Relaxed structures: MgZn4O5

Biaxial strain was applied to MgZn4O5 in the (0001) plane. Positive strain is tensile. Indices refer to the conventional cell of the ordered crystal (R3m). On the cubic axes of the simpler crystal in which Mg and Zn aren't told apart, (0001) is of the type {111}. The atoms and the rest of the lattice relaxed, so that the only stress is the imposed one.

MgZn4O5 (R3m), relaxed in LDA (CP2K):
{"group": "R3m", "cell": {"a": 3.203, "c": 39.01}, "sites": [["Mg", "3a", 0, 0, 0.4008], ["O", "3a", 0, 0, 0.1499], ["O", "3a", 0, 0, 0.3501], ["O", "3a", 0, 0, 0.5498], ["O", "3a", 0, 0, 0.7499], ["O", "3a", 0, 0, 0.9497], ["Zn", "3a", 0, 0, 0.2], ["Zn", "3a", 0, 0, 0.6], ["Zn", "3a", 0, 0, 0.7999], ["Zn", "3a", 0, 0, 0.9998]]}

MgZn4O5 (R3m), -0.75% biaxial strain in the (0001) plane, relaxed in PBE (Quantum ESPRESSO):
{"group": "R3m", "cell": {"a": 3.243, "c": 40.105}, "sites": [["Mg", "3a", 0, 0, 0.4005], ["O", "3a", 0, 0, 0.1499], ["O", "3a", 0, 0, 0.3509], ["O", "3a", 0, 0, 0.5501], ["O", "3a", 0, 0, 0.7495], ["O", "3a", 0, 0, 0.9503], ["Zn", "3a", 0, 0, 0.1997], ["Zn", "3a", 0, 0, 0.5999], ["Zn", "3a", 0, 0, 0.7993], ["Zn", "3a", 0, 0, 0]]}

MgZn4O5 (R3m), -0.75% biaxial strain in the (0001) plane, relaxed in LDA (CP2K):
{"group": "R3m", "cell": {"a": 3.179, "c": 39.268}, "sites": [["Mg", "3a", 0, 0, 0.5994], ["O", "3a", 0, 0, 0.05], ["O", "3a", 0, 0, 0.2499], ["O", "3a", 0, 0, 0.45], ["O", "3a", 0, 0, 0.6497], ["O", "3a", 0, 0, 0.8499], ["Zn", "3a", 0, 0, 0.0004], ["Zn", "3a", 0, 0, 0.2003], ["Zn", "3a", 0, 0, 0.4002], ["Zn", "3a", 0, 0, 0.8002]]}

MgZn4O5 (R3m), -1.5% biaxial strain in the (0001) plane, relaxed in PBE (Quantum ESPRESSO):
{"group": "R3m", "cell": {"a": 3.218, "c": 40.368}, "sites": [["Mg", "3a", 0, 0, 0.5997], ["O", "3a", 0, 0, 0.0495], ["O", "3a", 0, 0, 0.2503], ["O", "3a", 0, 0, 0.4497], ["O", "3a", 0, 0, 0.6489], ["O", "3a", 0, 0, 0.8499], ["Zn", "3a", 0, 0, 0.0002], ["Zn", "3a", 0, 0, 0.201], ["Zn", "3a", 0, 0, 0.4003], ["Zn", "3a", 0, 0, 0.8005]]}

MgZn4O5 (R3m), -1.5% biaxial strain in the (0001) plane, relaxed in LDA (CP2K):
{"group": "R3m", "cell": {"a": 3.155, "c": 39.53}, "sites": [["Mg", "3a", 0, 0, 0.4003], ["O", "3a", 0, 0, 0.1503], ["O", "3a", 0, 0, 0.3506], ["O", "3a", 0, 0, 0.5503], ["O", "3a", 0, 0, 0.7502], ["O", "3a", 0, 0, 0.9503], ["Zn", "3a", 0, 0, 0.1996], ["Zn", "3a", 0, 0, 0.5996], ["Zn", "3a", 0, 0, 0.7994], ["Zn", "3a", 0, 0, 0.9995]]}

MgZn4O5 (R3m), -2.25% biaxial strain in the (0001) plane, relaxed in PBE (Quantum ESPRESSO):
{"group": "R3m", "cell": {"a": 3.194, "c": 40.59}, "sites": [["Mg", "3a", 0, 0, 0.5999], ["O", "3a", 0, 0, 0.0493], ["O", "3a", 0, 0, 0.2502], ["O", "3a", 0, 0, 0.4495], ["O", "3a", 0, 0, 0.6487], ["O", "3a", 0, 0, 0.8497], ["Zn", "3a", 0, 0, 0.0004], ["Zn", "3a", 0, 0, 0.2012], ["Zn", "3a", 0, 0, 0.4005], ["Zn", "3a", 0, 0, 0.8007]]}

MgZn4O5 (R3m), -2.25% biaxial strain in the (0001) plane, relaxed in LDA (CP2K):
{"group": "R3m", "cell": {"a": 3.131, "c": 39.789}, "sites": [["Mg", "3a", 0, 0, 0.4002], ["O", "3a", 0, 0, 0.1505], ["O", "3a", 0, 0, 0.3508], ["O", "3a", 0, 0, 0.5505], ["O", "3a", 0, 0, 0.7504], ["O", "3a", 0, 0, 0.9505], ["Zn", "3a", 0, 0, 0.1993], ["Zn", "3a", 0, 0, 0.5993], ["Zn", "3a", 0, 0, 0.7991], ["Zn", "3a", 0, 0, 0.9993]]}

MgZn4O5 (R3m), -2.25% biaxial strain in the (0001) plane, other dimensions held, relaxed in PBE (Quantum ESPRESSO):
{"group": "R3m", "cell": {"a": 3.194, "c": 39.899}, "sites": [["Mg", "3a", 0, 0, 0.5997], ["O", "3a", 0, 0, 0.0495], ["O", "3a", 0, 0, 0.2504], ["O", "3a", 0, 0, 0.4497], ["O", "3a", 0, 0, 0.6489], ["O", "3a", 0, 0, 0.85], ["Zn", "3a", 0, 0, 0.0001], ["Zn", "3a", 0, 0, 0.201], ["Zn", "3a", 0, 0, 0.4003], ["Zn", "3a", 0, 0, 0.8005]]}

MgZn4O5 (R3m), -2.25% biaxial strain in the (0001) plane, other dimensions held, relaxed in LDA (CP2K):
{"group": "R3m", "cell": {"a": 3.131, "c": 39.009}, "sites": [["Mg", "3a", 0, 0, 0.4004], ["O", "3a", 0, 0, 0.1502], ["O", "3a", 0, 0, 0.3506], ["O", "3a", 0, 0, 0.5502], ["O", "3a", 0, 0, 0.75], ["O", "3a", 0, 0, 0.9503], ["Zn", "3a", 0, 0, 0.1996], ["Zn", "3a", 0, 0, 0.5997], ["Zn", "3a", 0, 0, 0.7994], ["Zn", "3a", 0, 0, 0.9996]]}
